Relaxed structures: MoReS4

In a sheet of MoReS4, a fraction x of the Re atoms was replaced by Nb. Every composition used one cell of 12 atoms with 2 of these sites, and the atoms and the in-plane lattice relaxed.

A sheet of Mo2NbReS8, relaxed in PBEsol (GPAW):
12
Lattice="0 -6.3054 0 5.4596 3.1527 0 0 0 16.3294" pbc="T T F"
S 0.916 -4.766 6.595
S 3.654 -3.153 6.629
S 0.916 -1.539 6.595
S 3.61 0 6.578
Mo 2.731 -1.567 8.165
Re 0.007 0 8.165
Nb 5.456 0 8.165
Mo 2.731 1.567 8.165
S 0.916 -4.766 9.735
S 3.654 -3.153 9.7
S 0.916 -1.539 9.735
S 3.61 0 9.752
